Relaxed structures: TaSn2S2Se4

In TaSn2S2Se4, every Ta atom was replaced by V, Nb or Mo. Each began in the structure of TaSn2S2Se4, and the atoms and the lattice relaxed within its symmetry.

TaSn2S2Se4 (C2/m), relaxed in r2SCAN+rVV10 (VASP):
{"group": "C2/m", "cell": {"a": 13.872, "b": 3.647, "c": 8.956, "beta": 103.37}, "sites": [["S", "4i", 0.1949, 0, 0.6339], ["Se", "4i", 0.0227, 0.5, 0.2948], ["Se", "4i", 0.1372, 0, 0.0195], ["Sn", "4i", 0.1721, 0, 0.3359], ["Ta", "2b", 0, 0.5, 0]]}

VSn2S2Se4 (C2/m), spin-polarized, relaxed in r2SCAN+rVV10 (VASP):
{"group": "C2/m", "cell": {"a": 13.65, "b": 3.63, "c": 8.894, "beta": 104.88}, "sites": [["S", "4i", 0.1949, 0, 0.6331], ["Se", "4i", 0.0211, 0.5, 0.2934], ["Se", "4i", 0.1349, 0, 0.0198], ["Sn", "4i", 0.1691, 0, 0.3319], ["V", "2b", 0, 0.5, 0]]}

VSn2S2Se4 (C2/m), spin-polarized, relaxed in rev-vdW-DF2 (VASP):
{"group": "C2/m", "cell": {"a": 13.498, "b": 3.599, "c": 8.804, "beta": 101.84}, "sites": [["S", "4i", 0.1874, 0, 0.6343], ["Se", "4i", 0.0162, 0.5, 0.2861], ["Se", "4i", 0.1352, 0, 0.0124], ["Sn", "4i", 0.1739, 0, 0.3293], ["V", "2b", 0, 0.5, 0]]}

NbSn2S2Se4 (C2/m), relaxed in rev-vdW-DF2 (VASP):
{"group": "C2/m", "cell": {"a": 13.614, "b": 3.657, "c": 8.919, "beta": 101.65}, "sites": [["Nb", "2b", 0, 0.5, 0], ["S", "4i", 0.1908, 0, 0.6358], ["Se", "4i", 0.0186, 0.5, 0.2957], ["Se", "4i", 0.1405, 0, 0.0158], ["Sn", "4i", 0.1725, 0, 0.3343]]}

MoSn2S2Se4 (C2/m), spin-polarized, unstable to distortion according to a learned potential, relaxed in rev-vdW-DF2 (VASP):
{"group": "C2/m", "cell": {"a": 13.426, "b": 3.617, "c": 8.805, "beta": 99.92}, "sites": [["Mo", "2b", 0, 0.5, 0], ["S", "4i", 0.1863, 0, 0.6359], ["Se", "4i", 0.0161, 0.5, 0.2897], ["Se", "4i", 0.1398, 0, 0.0145], ["Sn", "4i", 0.1747, 0, 0.333]]}

VSn2S2Se4 (C2/m), held on the lattice of TaSn2S2Se4, spin-polarized, relaxed in r2SCAN+rVV10 (VASP):
{"group": "C2/m", "cell": {"a": 13.871, "b": 3.647, "c": 8.956, "beta": 103.36}, "sites": [["S", "4i", 0.1954, 0, 0.6321], ["Se", "4i", 0.023, 0.5, 0.2912], ["Se", "4i", 0.133, 0, 0.0212], ["Sn", "4i", 0.1713, 0, 0.3312], ["V", "2b", 0, 0.5, 0]]}

VSn2S2Se4 (C2/m), held on the lattice of TaSn2S2Se4, spin-polarized, relaxed in rev-vdW-DF2 (VASP):
{"group": "C2/m", "cell": {"a": 13.709, "b": 3.66, "c": 8.933, "beta": 101.97}, "sites": [["S", "4i", 0.1901, 0, 0.6327], ["Se", "4i", 0.0179, 0.5, 0.2828], ["Se", "4i", 0.1329, 0, 0.0145], ["Sn", "4i", 0.1738, 0, 0.3293], ["V", "2b", 0, 0.5, 0]]}
